Relaxed structures from a DFT study of Re on Hf's site in HfO2 (Pca21)

They can include metastable forms and reference structures, such as a clean host or a free molecule. Learned potentials proposed many of the starting structures, and made any amorphous part.

A periodic cell (Hf31O64Re, charge +3), relaxed in HSE06:
96
Lattice="10.4923 0 0 5.2462 -10.0601 0 5.2462 0 -10.1175" pbc="T T T"
Hf 15.933 -8.887 -10.091
Hf 13.305 -6.191 -10.087
Hf 10.678 -3.901 -10.107
Hf 8.123 -1.241 -10.06
Hf 18.43 -6.174 -10.044
O 19.999 -9.827 -8.968
O 14.503 -4.839 -8.858
O 6.699 -0.121 -8.924
O 14.607 -9.9 -8.829
O 11.886 -5.244 -8.832
O 17.122 -5.189 -8.84
O 9.268 -4.845 -8.85
O 12.013 -0.128 -8.817
O 11.127 -7.963 -8.502
O 16.44 -7.84 -8.325
O 8.568 -7.187 -8.298
O 13.803 -7.203 -8.305
O 5.977 -2.837 -8.331
O 11.216 -2.842 -8.345
O 8.6 -2.161 -8.278
O 13.844 -2.121 -8.321
Hf 13.004 -8.905 -7.583
Hf 10.309 -6.184 -7.571
Hf 15.545 -6.184 -7.553
Hf 7.7 -3.847 -7.561
Hf 12.937 -3.834 -7.582
Hf 5.109 -1.202 -7.552
Hf 18.149 -8.803 -7.495
Hf 10.376 -1.181 -7.531
O 9.077 -9.873 -6.381
O 6.479 -0.178 -6.354
O 14.326 -9.86 -6.302
O 6.458 -5.204 -6.32
O 11.7 -5.197 -6.319
O 9.099 -4.846 -6.334
O 14.313 -4.831 -6.319
O 11.687 -0.15 -6.258
O 12.359 -7.848 -5.877
O 9.755 -7.218 -5.813
O 15.011 -7.197 -5.764
O 7.153 -2.85 -5.783
O 12.391 -2.822 -5.812
O 4.538 -2.152 -5.784
O 9.781 -2.164 -5.759
O 7.122 -7.864 -5.738
Hf 10.662 -8.887 -5.077
Hf 8.044 -6.182 -5.056
Hf 13.262 -6.199 -5.062
Hf 5.407 -3.836 -5.057
Hf 8.03 -1.17 -5.053
Hf 15.877 -8.866 -4.991
Hf 10.669 -3.85 -5.047
Hf 13.275 -1.162 -5.049
O 14.499 -9.883 -3.76
O 9.264 -9.849 -3.806
O 6.636 -5.222 -3.797
O 11.906 -5.215 -3.779
O 9.27 -4.843 -3.796
O 14.517 -4.825 -3.802
O 6.634 -0.186 -3.806
O 11.907 -0.199 -3.707
O 11.221 -7.87 -3.287
O 3.34 -2.183 -3.272
O 5.971 -7.888 -3.195
O 8.571 -7.196 -3.246
O 13.86 -7.214 -3.245
O 5.961 -2.872 -3.241
O 11.212 -2.866 -3.249
O 8.571 -2.173 -3.237
Hf 5.104 -6.156 -2.621
Hf 7.739 -8.869 -2.533
Hf 12.925 -8.871 -2.536
Hf 10.324 -6.196 -2.523
Hf 7.703 -3.865 -2.523
Hf 12.955 -3.863 -2.518
Hf 5.068 -1.185 -2.54
Hf 10.288 -1.214 -2.546
O 9.04 -9.929 -1.258
O 6.461 -5.309 -1.251
O 3.84 -5.009 -1.254
O 9.084 -4.849 -1.257
O 6.474 -0.198 -1.254
O 14.395 -9.785 -1.194
O 11.683 -5.201 -1.242
O 1.051 -0.076 -1.166
O 12.429 -7.859 -0.74
O 9.732 -7.256 -0.75
O 7.174 -2.898 -0.71
O 1.905 -2.824 -0.745
O 4.543 -2.242 -0.75
O 9.77 -2.154 -0.744
O 7.102 -8.017 -0.576
O 4.653 -7.476 -0.587
Re 5.45 -8.932 -0.004
Hf 10.642 -3.835 -0.003
Hf 8.027 -1.207 -0.002

A periodic cell (Hf31O64Re, charge +2, net moment 1 μB), relaxed in HSE06:
96
Lattice="10.4923 0 0 5.2462 -10.0601 0 5.2462 0 -10.1175" pbc="T T T"
Re 10.706 -8.897 -10.113
Hf 15.924 -8.891 -10.101
Hf 13.299 -6.186 -10.085
Hf 18.468 -6.196 -10.06
Hf 10.678 -3.881 -10.106
Hf 15.898 -3.842 -10.116
Hf 8.084 -1.213 -10.085
O 19.902 -9.804 -8.925
O 14.512 -4.845 -8.854
O 6.652 -0.146 -8.911
O 14.564 -9.887 -8.84
O 11.895 -5.228 -8.831
O 17.136 -5.2 -8.847
O 9.277 -4.84 -8.848
O 11.967 -0.152 -8.832
O 11.137 -7.943 -8.462
O 16.439 -7.863 -8.32
O 8.555 -7.17 -8.278
O 13.802 -7.204 -8.301
O 5.963 -2.845 -8.318
O 11.205 -2.847 -8.327
O 8.58 -2.157 -8.293
O 13.83 -2.128 -8.316
Hf 12.978 -8.906 -7.585
Hf 10.31 -6.189 -7.574
Hf 15.557 -6.196 -7.561
Hf 7.699 -3.848 -7.568
Hf 12.941 -3.835 -7.578
Hf 5.091 -1.175 -7.583
Hf 10.353 -1.175 -7.552
Hf 18.179 -8.838 -7.538
O 9.079 -9.876 -6.355
O 14.324 -9.862 -6.31
O 6.456 -5.21 -6.319
O 11.698 -5.202 -6.318
O 9.092 -4.846 -6.328
O 14.316 -4.837 -6.319
O 6.472 -0.184 -6.348
O 11.695 -0.167 -6.286
O 12.371 -7.857 -5.858
O 7.142 -7.879 -5.757
O 9.769 -7.213 -5.798
O 15.019 -7.2 -5.767
O 7.163 -2.858 -5.774
O 12.399 -2.839 -5.796
O 4.542 -2.16 -5.792
O 9.784 -2.166 -5.768
Hf 10.664 -8.889 -5.069
Hf 8.041 -6.195 -5.053
Hf 13.269 -6.2 -5.061
Hf 5.412 -3.841 -5.058
Hf 13.286 -1.172 -5.054
Hf 15.894 -8.875 -5.018
Hf 10.666 -3.851 -5.043
Hf 8.037 -1.174 -5.05
O 9.273 -9.861 -3.799
O 14.516 -9.881 -3.77
O 6.64 -5.226 -3.787
O 11.908 -5.216 -3.782
O 9.273 -4.845 -3.791
O 14.525 -4.835 -3.797
O 6.648 -0.182 -3.803
O 11.912 -0.202 -3.741
O 11.216 -7.876 -3.276
O 3.343 -2.184 -3.264
O 5.969 -7.891 -3.215
O 8.567 -7.199 -3.236
O 13.848 -7.208 -3.248
O 5.964 -2.868 -3.243
O 11.212 -2.862 -3.243
O 8.58 -2.167 -3.231
Hf 5.097 -6.176 -2.59
Hf 7.724 -8.893 -2.537
Hf 12.941 -8.873 -2.528
Hf 10.321 -6.203 -2.521
Hf 7.706 -3.858 -2.519
Hf 12.953 -3.865 -2.517
Hf 5.078 -1.184 -2.534
Hf 10.313 -1.19 -2.525
O 9.066 -9.911 -1.261
O 3.843 -4.973 -1.254
O 9.084 -4.845 -1.253
O 6.485 -0.198 -1.26
O 14.405 -9.785 -1.213
O 6.463 -5.293 -1.246
O 11.69 -5.212 -1.247
O 1.134 -0.091 -1.203
O 12.401 -7.867 -0.735
O 9.731 -7.243 -0.737
O 7.176 -2.881 -0.708
O 1.914 -2.842 -0.737
O 4.539 -2.218 -0.74
O 9.783 -2.154 -0.73
O 7.096 -8.002 -0.593
O 4.573 -7.428 -0.615
Hf 8.052 -1.177 0.001

A periodic cell (Hf31O64Re, charge +1, net moment 2 μB), relaxed in HSE06:
96
Lattice="10.4923 0 0 5.2462 -10.0601 0 5.2462 0 -10.1175" pbc="T T T"
Re 10.701 -8.915 -10.087
Hf 15.914 -8.893 -10.108
Hf 13.282 -6.201 -10.103
Hf 18.521 -6.224 -10.079
Hf 10.674 -3.863 -10.103
Hf 15.906 -3.859 -10.113
Hf 8.064 -1.198 -10.098
Hf 13.299 -1.166 -10.116
O 19.821 -9.81 -8.896
O 6.62 -0.155 -8.894
O 14.531 -9.877 -8.845
O 11.9 -5.221 -8.839
O 17.147 -5.214 -8.849
O 9.282 -4.836 -8.841
O 14.517 -4.841 -8.849
O 11.924 -0.177 -8.841
O 11.172 -7.909 -8.462
O 16.438 -7.879 -8.317
O 8.562 -7.177 -8.269
O 13.805 -7.204 -8.307
O 5.956 -2.851 -8.311
O 11.199 -2.855 -8.306
O 8.567 -2.156 -8.298
O 13.821 -2.136 -8.308
Hf 12.967 -8.898 -7.585
Hf 18.182 -8.866 -7.565
Hf 10.316 -6.188 -7.58
Hf 15.563 -6.199 -7.574
Hf 7.696 -3.857 -7.573
Hf 12.943 -3.844 -7.577
Hf 5.074 -1.174 -7.582
Hf 10.337 -1.174 -7.566
O 9.079 -9.878 -6.34
O 14.321 -9.869 -6.318
O 6.455 -5.216 -6.318
O 11.703 -5.209 -6.32
O 9.089 -4.847 -6.323
O 14.322 -4.841 -6.315
O 6.464 -0.184 -6.343
O 11.7 -0.181 -6.299
O 7.156 -7.886 -5.771
O 12.381 -7.865 -5.843
O 9.783 -7.211 -5.795
O 15.022 -7.209 -5.781
O 7.165 -2.863 -5.77
O 12.409 -2.851 -5.781
O 4.543 -2.169 -5.781
O 9.787 -2.168 -5.77
Hf 10.664 -8.89 -5.056
Hf 8.04 -6.2 -5.052
Hf 13.284 -6.204 -5.054
Hf 15.905 -8.881 -5.038
Hf 5.415 -3.857 -5.043
Hf 10.667 -3.853 -5.046
Hf 8.039 -1.178 -5.048
Hf 13.288 -1.174 -5.047
O 9.281 -9.87 -3.796
O 14.525 -9.88 -3.781
O 6.654 -5.227 -3.781
O 11.91 -5.219 -3.788
O 14.534 -4.853 -3.779
O 9.281 -4.844 -3.789
O 6.658 -0.182 -3.8
O 11.911 -0.201 -3.749
O 5.965 -7.888 -3.255
O 11.217 -7.881 -3.264
O 3.342 -2.184 -3.252
O 8.578 -7.204 -3.248
O 13.838 -7.212 -3.247
O 5.963 -2.86 -3.243
O 11.21 -2.863 -3.241
O 8.582 -2.164 -3.23
Hf 7.701 -8.876 -2.523
Hf 12.953 -8.882 -2.522
Hf 5.094 -6.215 -2.524
Hf 10.325 -6.203 -2.521
Hf 7.703 -3.859 -2.517
Hf 12.955 -3.871 -2.517
Hf 5.079 -1.177 -2.53
Hf 10.321 -1.18 -2.522
O 9.069 -9.895 -1.263
O 6.462 -5.235 -1.25
O 11.701 -5.22 -1.254
O 9.083 -4.848 -1.256
O 6.483 -0.196 -1.264
O 14.403 -9.811 -1.228
O 3.841 -4.916 -1.245
O 1.16 -0.119 -1.2
O 7.097 -7.918 -0.693
O 12.397 -7.884 -0.725
O 9.748 -7.231 -0.732
O 7.172 -2.863 -0.707
O 1.914 -2.847 -0.732
O 4.539 -2.192 -0.726
O 9.786 -2.164 -0.721
O 4.566 -7.318 -0.65

A periodic cell (Hf31O64Re, net moment 3 μB), relaxed in HSE06:
96
Lattice="10.4923 0 0 5.2462 -10.0601 0 5.2462 0 -10.1175" pbc="T T T"
Hf 15.897 -8.878 -10.113
Hf 13.303 -6.161 -10.106
Hf 18.551 -6.243 -10.096
Re 10.863 -8.816 -9.943
O 14.54 -9.872 -8.856
O 19.847 -9.831 -8.936
O 17.157 -5.219 -8.852
O 11.927 -0.17 -8.855
O 6.68 -0.137 -8.852
O 11.902 -5.212 -8.838
O 9.28 -4.816 -8.842
O 14.527 -4.826 -8.846
O 16.448 -7.879 -8.307
O 8.575 -7.17 -8.275
O 13.821 -7.188 -8.306
O 5.966 -2.839 -8.326
O 11.212 -2.846 -8.329
O 8.573 -2.154 -8.312
O 13.826 -2.139 -8.289
O 11.178 -7.869 -8.224
Hf 18.207 -8.871 -7.6
Hf 15.578 -6.194 -7.579
Hf 7.695 -3.848 -7.585
Hf 12.948 -3.837 -7.571
Hf 5.076 -1.161 -7.603
Hf 10.339 -1.17 -7.593
Hf 12.994 -8.868 -7.543
Hf 10.304 -6.144 -7.549
O 9.093 -9.864 -6.355
O 14.348 -9.871 -6.334
O 6.455 -5.213 -6.318
O 11.705 -5.197 -6.306
O 9.071 -4.833 -6.31
O 14.328 -4.835 -6.314
O 6.473 -0.183 -6.336
O 11.719 -0.188 -6.329
O 7.174 -7.893 -5.786
O 12.423 -7.889 -5.758
O 9.791 -7.186 -5.755
O 15.032 -7.206 -5.788
O 7.155 -2.859 -5.785
O 12.407 -2.849 -5.777
O 4.544 -2.159 -5.786
O 9.791 -2.171 -5.805
Hf 10.663 -8.885 -5.061
Hf 15.918 -8.892 -5.062
Hf 8.044 -1.178 -5.063
Hf 13.288 -1.165 -5.064
Hf 8.034 -6.21 -5.039
Hf 13.297 -6.196 -5.035
Hf 5.411 -3.851 -5.045
Hf 10.659 -3.835 -5.024
O 9.265 -9.864 -3.807
O 14.524 -9.87 -3.832
O 6.653 -5.218 -3.787
O 11.909 -5.219 -3.787
O 9.283 -4.859 -3.79
O 14.534 -4.855 -3.778
O 6.645 -0.205 -3.802
O 11.898 -0.2 -3.788
O 5.957 -7.887 -3.272
O 11.176 -7.894 -3.258
O 3.323 -2.18 -3.265
O 8.585 -2.208 -3.306
O 8.554 -7.202 -3.224
O 13.823 -7.207 -3.233
O 5.947 -2.861 -3.246
O 11.195 -2.866 -3.231
Hf 7.668 -8.897 -2.527
Hf 12.93 -8.906 -2.53
Hf 5.083 -6.238 -2.502
Hf 10.323 -6.21 -2.525
Hf 7.7 -3.857 -2.535
Hf 12.947 -3.865 -2.521
Hf 5.06 -1.173 -2.536
Hf 10.284 -1.153 -2.503
O 14.156 -10.038 -1.385
O 9.029 -9.889 -1.27
O 6.469 -5.231 -1.254
O 11.711 -5.227 -1.263
O 9.088 -4.835 -1.265
O 6.369 -0.175 -1.259
O 3.843 -4.893 -1.249
O 1.128 -0.124 -1.244
O 7.174 -7.882 -0.673
O 12.41 -7.897 -0.719
O 4.59 -7.289 -0.674
O 9.777 -7.196 -0.718
O 1.919 -2.854 -0.732
O 7.153 -2.86 -0.74
O 4.52 -2.191 -0.732
O 9.783 -2.202 -0.716
Hf 5.42 -3.861 -0.003
Hf 10.672 -3.861 -0.007
Hf 2.795 -1.185 0.001
Hf 8.03 -1.175 -0.014

A periodic cell (Hf31O64Re, charge -1, net moment 2 μB), relaxed in HSE06:
96
Lattice="10.4923 0 0 5.2462 -10.0601 0 5.2462 0 -10.1175" pbc="T T T"
Hf 15.894 -8.869 -10.111
Hf 18.586 -6.253 -10.092
Hf 13.299 -6.159 -10.115
Hf 15.927 -3.868 -10.111
Hf 10.662 -3.845 -10.11
Hf 13.295 -1.159 -10.115
Re 10.995 -8.815 -9.86
O 14.521 -9.877 -8.881
O 19.847 -9.848 -8.91
O 17.157 -5.239 -8.852
O 11.917 -0.176 -8.855
O 11.893 -5.23 -8.831
O 9.277 -4.813 -8.834
O 14.523 -4.825 -8.84
O 6.64 -0.296 -8.788
O 16.439 -7.897 -8.291
O 8.557 -7.159 -8.255
O 13.813 -7.19 -8.321
O 5.938 -2.892 -8.286
O 11.211 -2.854 -8.311
O 8.579 -2.173 -8.314
O 13.819 -2.155 -8.276
O 11.108 -7.906 -8.066
Hf 12.922 -8.877 -7.609
Hf 18.224 -8.884 -7.607
Hf 15.572 -6.201 -7.583
Hf 7.686 -3.853 -7.584
Hf 12.945 -3.852 -7.563
Hf 5.067 -1.175 -7.59
Hf 10.322 -1.165 -7.6
Hf 10.295 -6.14 -7.53
O 14.337 -9.87 -6.364
O 9.091 -9.869 -6.34
O 6.451 -5.223 -6.311
O 11.702 -5.195 -6.294
O 9.066 -4.828 -6.299
O 14.326 -4.842 -6.304
O 6.464 -0.189 -6.309
O 11.722 -0.198 -6.335
O 7.186 -7.902 -5.786
O 15.04 -7.201 -5.786
O 7.16 -2.858 -5.776
O 12.411 -2.853 -5.763
O 4.538 -2.17 -5.753
O 9.795 -2.164 -5.802
O 12.444 -7.897 -5.728
O 9.792 -7.166 -5.717
Hf 10.675 -8.873 -5.065
Hf 15.914 -8.895 -5.086
Hf 8.044 -1.161 -5.074
Hf 13.29 -1.165 -5.053
Hf 8.029 -6.21 -5.033
Hf 13.307 -6.208 -5.018
Hf 5.418 -3.86 -5.031
Hf 10.66 -3.827 -5.015
O 9.271 -9.86 -3.809
O 14.528 -9.86 -3.843
O 6.673 -5.205 -3.774
O 11.917 -5.214 -3.781
O 14.55 -4.859 -3.759
O 9.29 -4.848 -3.781
O 6.65 -0.201 -3.79
O 11.89 -0.202 -3.787
O 5.955 -7.879 -3.31
O 8.6 -2.196 -3.309
O 11.181 -7.89 -3.244
O 8.568 -7.192 -3.227
O 13.829 -7.199 -3.203
O 11.199 -2.861 -3.22
O 5.952 -2.848 -3.24
O 3.32 -2.17 -3.244
Hf 7.666 -8.879 -2.538
Hf 12.934 -8.904 -2.525
Hf 10.332 -6.199 -2.525
Hf 12.956 -3.867 -2.508
Hf 7.705 -3.836 -2.527
Hf 5.063 -1.159 -2.533
Hf 10.293 -1.139 -2.49
Hf 5.105 -6.262 -2.45
O 8.899 0.001 -1.405
O 9.037 -9.865 -1.279
O 6.473 -5.174 -1.251
O 11.72 -5.224 -1.262
O 9.093 -4.826 -1.261
O 6.366 -0.161 -1.254
O 3.847 -4.871 -1.238
O 1.162 -0.113 -1.226
O 7.184 -7.793 -0.799
O 12.429 -7.905 -0.702
O 9.805 -7.173 -0.708
O 1.923 -2.856 -0.714
O 7.158 -2.836 -0.727
O 4.522 -2.174 -0.726
O 9.798 -2.199 -0.704
O 4.637 -7.236 -0.631
Hf 2.786 -1.161 -0.004

A periodic cell (Hf31O64Re, charge -2, net moment 1 μB), relaxed in HSE06:
96
Lattice="10.4923 0 0 5.2462 -10.0601 0 5.2462 0 -10.1175" pbc="T T T"
Hf 13.197 -6.289 -10.068
Hf 18.579 -6.247 -10.111
Hf 15.891 -3.888 -10.114
Hf 10.64 -3.839 -10.115
Re 11.094 -8.705 -9.838
O 14.518 -9.883 -8.905
O 19.825 -9.827 -8.914
O 17.141 -5.238 -8.859
O 11.905 -0.184 -8.881
O 11.864 -5.234 -8.814
O 9.258 -4.812 -8.849
O 14.502 -4.833 -8.841
O 6.632 -0.286 -8.812
O 16.427 -7.905 -8.304
O 8.542 -7.151 -8.266
O 5.929 -2.889 -8.299
O 11.205 -2.861 -8.314
O 8.568 -2.175 -8.331
O 13.814 -2.158 -8.288
O 13.795 -7.162 -8.246
O 11.047 -7.987 -7.884
Hf 12.896 -8.879 -7.62
Hf 18.232 -8.897 -7.64
Hf 15.568 -6.199 -7.59
Hf 7.679 -3.85 -7.599
Hf 12.946 -3.866 -7.579
Hf 10.311 -1.173 -7.62
Hf 5.062 -1.149 -7.623
Hf 10.289 -6.164 -7.541
O 9.093 -9.874 -6.354
O 14.344 -9.886 -6.385
O 11.733 -0.214 -6.374
O 6.45 -5.228 -6.314
O 11.709 -5.22 -6.294
O 9.068 -4.834 -6.313
O 14.33 -4.837 -6.306
O 6.474 -0.221 -6.314
O 7.192 -7.915 -5.812
O 15.046 -7.199 -5.79
O 7.166 -2.875 -5.779
O 12.41 -2.875 -5.772
O 4.542 -2.18 -5.774
O 9.796 -2.179 -5.814
O 12.469 -7.929 -5.666
O 9.792 -7.149 -5.697
Hf 10.681 -8.869 -5.093
Hf 15.908 -8.909 -5.13
Hf 8.048 -1.173 -5.082
Hf 13.296 -1.187 -5.089
Hf 8.025 -6.22 -5.041
Hf 13.312 -6.209 -5.019
Hf 5.417 -3.865 -5.033
Hf 10.659 -3.847 -5.024
O 14.525 -9.868 -3.861
O 9.277 -9.885 -3.846
O 6.683 -5.211 -3.768
O 11.913 -5.222 -3.779
O 9.289 -4.854 -3.781
O 14.559 -4.876 -3.764
O 6.648 -0.208 -3.804
O 11.874 -0.23 -3.841
O 5.94 -7.892 -3.381
O 8.573 -7.218 -3.272
O 3.314 -2.181 -3.265
O 8.588 -2.204 -3.306
O 11.16 -7.908 -3.229
O 13.823 -7.198 -3.194
O 5.946 -2.854 -3.246
O 11.185 -2.865 -3.231
Hf 7.663 -8.921 -2.617
Hf 5.062 -1.164 -2.551
Hf 12.928 -8.906 -2.546
Hf 10.291 -6.219 -2.509
Hf 7.705 -3.851 -2.504
Hf 12.94 -3.865 -2.512
Hf 10.3 -1.133 -2.496
Hf 5.118 -6.289 -2.448
O 14.157 -10.046 -1.419
O 9.046 -9.857 -1.314
O 11.69 -5.231 -1.263
O 3.818 -4.857 -1.254
O 6.377 -0.174 -1.276
O 1.204 -0.119 -1.267
O 6.428 -5.159 -1.239
O 9.046 -4.873 -1.25
O 7.144 -7.756 -1.023
O 12.418 -7.908 -0.714
O 9.765 -7.199 -0.678
O 1.904 -2.856 -0.724
O 7.148 -2.827 -0.723
O 4.509 -2.169 -0.743
O 9.785 -2.21 -0.723
O 4.618 -7.203 -0.639
Hf 10.648 -8.886 -0.015
Hf 2.762 -1.136 -0.037
Hf 8.058 -1.147 -0.009

A periodic cell (Hf31O64Re, charge -3), relaxed in HSE06:
96
Lattice="10.4923 0 0 5.2462 -10.0601 0 5.2462 0 -10.1175" pbc="T T T"
Hf 15.886 -3.89 -10.116
Hf 13.158 -6.381 -10.002
Re 11.261 -8.684 -9.806
O 14.541 -9.899 -8.908
O 19.818 -9.857 -8.906
O 17.143 -5.24 -8.86
O 9.255 -4.812 -8.859
O 11.907 -0.187 -8.892
O 11.858 -5.227 -8.807
O 14.498 -4.846 -8.84
O 6.627 -0.335 -8.79
O 16.427 -7.91 -8.301
O 8.539 -7.15 -8.265
O 5.915 -2.905 -8.287
O 11.207 -2.865 -8.312
O 8.57 -2.181 -8.329
O 13.814 -2.177 -8.291
O 13.807 -7.141 -8.158
O 11.029 -8.004 -7.818
Hf 18.241 -8.905 -7.656
Hf 12.88 -8.873 -7.626
Hf 10.294 -6.174 -7.556
Hf 15.584 -6.194 -7.585
Hf 12.951 -3.88 -7.585
Hf 7.681 -3.843 -7.609
Hf 5.054 -1.156 -7.616
Hf 10.306 -1.184 -7.628
O 9.094 -9.873 -6.355
O 14.35 -9.894 -6.392
O 11.741 -0.223 -6.394
O 6.461 -5.23 -6.306
O 11.719 -5.233 -6.292
O 9.076 -4.833 -6.324
O 14.342 -4.827 -6.299
O 6.472 -0.221 -6.304
O 7.202 -7.921 -5.824
O 15.062 -7.187 -5.775
O 7.168 -2.874 -5.782
O 12.412 -2.882 -5.776
O 4.545 -2.183 -5.765
O 9.799 -2.182 -5.807
O 9.798 -7.138 -5.69
O 12.483 -7.933 -5.622
Hf 15.908 -8.914 -5.157
Hf 10.687 -8.859 -5.094
Hf 8.045 -1.172 -5.085
Hf 13.296 -1.19 -5.1
Hf 8.029 -6.22 -5.049
Hf 13.328 -6.206 -5.006
Hf 5.424 -3.869 -5.022
Hf 10.663 -3.857 -5.028
O 9.274 -9.887 -3.86
O 14.522 -9.865 -3.871
O 11.864 -0.236 -3.873
O 6.702 -5.206 -3.763
O 11.919 -5.219 -3.772
O 9.294 -4.858 -3.785
O 14.573 -4.881 -3.757
O 6.646 -0.206 -3.803
O 5.934 -7.896 -3.423
O 8.579 -7.226 -3.29
O 3.304 -2.176 -3.27
O 8.572 -2.206 -3.309
O 11.149 -7.91 -3.211
O 13.825 -7.195 -3.177
O 11.177 -2.866 -3.24
O 5.939 -2.849 -3.243
Hf 7.648 -8.924 -2.647
Hf 5.056 -1.16 -2.552
Hf 12.924 -8.902 -2.549
Hf 10.274 -6.216 -2.494
Hf 7.706 -3.856 -2.483
Hf 12.934 -3.85 -2.494
Hf 10.289 -1.136 -2.511
Hf 5.137 -6.315 -2.423
O 14.155 -10.043 -1.426
O 9.05 -9.815 -1.336
O 11.687 -5.232 -1.26
O 9.047 -4.876 -1.254
O 3.811 -4.839 -1.254
O 6.376 -0.172 -1.281
O 1.188 -0.138 -1.317
O 6.409 -5.129 -1.235
O 7.087 -7.694 -1.135
O 4.496 -2.145 -0.752
O 12.415 -7.909 -0.711
O 9.746 -7.203 -0.652
O 1.89 -2.837 -0.722
O 7.14 -2.813 -0.718
O 9.777 -2.214 -0.731
O 4.614 -7.182 -0.637
Hf 10.648 -8.889 -0.018
Hf 13.349 -6.251 -0.001
Hf 5.378 -3.815 -0.006
Hf 2.73 -1.051 -0.044
Hf 8.067 -1.142 -0.01

A periodic cell (Hf31O64Re, charge +3), relaxed in DD-RSH-CAM:
96
Lattice="10.4923 0 0 5.2462 -10.0601 0 5.2462 0 -10.1175" pbc="T T T"
Re 10.692 -8.936 -10.115
Hf 15.938 -8.881 -10.082
Hf 13.301 -6.199 -10.08
Hf 10.676 -3.9 -10.098
Hf 15.883 -3.83 -10.113
Hf 8.131 -1.252 -10.051
Hf 13.266 -1.214 -10.113
Hf 18.422 -6.172 -10.035
O 20.037 -9.84 -8.975
O 14.51 -4.848 -8.854
O 6.725 -0.111 -8.927
O 14.623 -9.914 -8.828
O 11.893 -5.236 -8.83
O 17.13 -5.178 -8.837
O 9.275 -4.857 -8.847
O 12.034 -0.109 -8.814
O 11.138 -7.957 -8.511
O 11.232 -2.83 -8.357
O 16.45 -7.825 -8.333
O 8.575 -7.197 -8.31
O 13.815 -7.211 -8.313
O 5.99 -2.825 -8.341
O 8.617 -2.176 -8.286
O 13.857 -2.13 -8.333
Hf 13.008 -8.902 -7.578
Hf 10.308 -6.19 -7.564
Hf 7.701 -3.844 -7.55
Hf 12.939 -3.832 -7.575
Hf 18.146 -8.793 -7.48
Hf 15.543 -6.182 -7.543
Hf 5.112 -1.212 -7.539
Hf 10.379 -1.186 -7.518
O 9.068 -9.883 -6.385
O 6.47 -0.166 -6.353
O 14.316 -9.87 -6.301
O 6.449 -5.192 -6.314
O 11.689 -5.185 -6.317
O 9.089 -4.858 -6.33
O 14.302 -4.842 -6.315
O 11.677 -0.136 -6.253
O 12.344 -7.835 -5.893
O 9.738 -7.231 -5.826
O 14.999 -7.205 -5.771
O 7.139 -2.835 -5.796
O 12.378 -2.808 -5.825
O 4.525 -2.162 -5.793
O 9.77 -2.174 -5.767
O 7.107 -7.849 -5.745
Hf 10.66 -8.883 -5.069
Hf 13.256 -6.202 -5.055
Hf 15.872 -8.862 -4.982
Hf 8.043 -6.182 -5.044
Hf 5.404 -3.832 -5.047
Hf 10.668 -3.848 -5.038
Hf 8.026 -1.17 -5.046
Hf 13.271 -1.161 -5.041
O 9.271 -9.859 -3.806
O 14.506 -9.891 -3.757
O 6.64 -5.215 -3.789
O 11.915 -5.203 -3.775
O 9.278 -4.853 -3.791
O 14.525 -4.835 -3.799
O 6.641 -0.174 -3.804
O 11.912 -0.188 -3.7
O 11.231 -7.857 -3.301
O 8.581 -7.205 -3.254
O 13.87 -7.226 -3.257
O 5.971 -2.86 -3.253
O 11.223 -2.855 -3.259
O 3.351 -2.195 -3.286
O 5.982 -7.875 -3.204
O 8.581 -2.183 -3.249
Hf 5.102 -6.155 -2.614
Hf 7.742 -8.867 -2.527
Hf 12.924 -8.868 -2.53
Hf 10.326 -6.199 -2.514
Hf 7.705 -3.863 -2.515
Hf 12.956 -3.858 -2.509
Hf 5.067 -1.188 -2.533
Hf 10.287 -1.218 -2.543
O 9.027 -9.948 -1.259
O 3.829 -5.028 -1.251
O 9.073 -4.862 -1.254
O 6.461 -0.186 -1.251
O 14.371 -9.805 -1.189
O 6.451 -5.295 -1.247
O 11.673 -5.186 -1.236
O 1.028 -0.05 -1.168
O 12.421 -7.845 -0.752
O 9.725 -7.267 -0.76
O 1.893 -2.81 -0.755
O 4.534 -2.26 -0.763
O 9.756 -2.166 -0.757
O 7.163 -2.887 -0.722
O 7.11 -8.017 -0.577
O 4.668 -7.507 -0.606
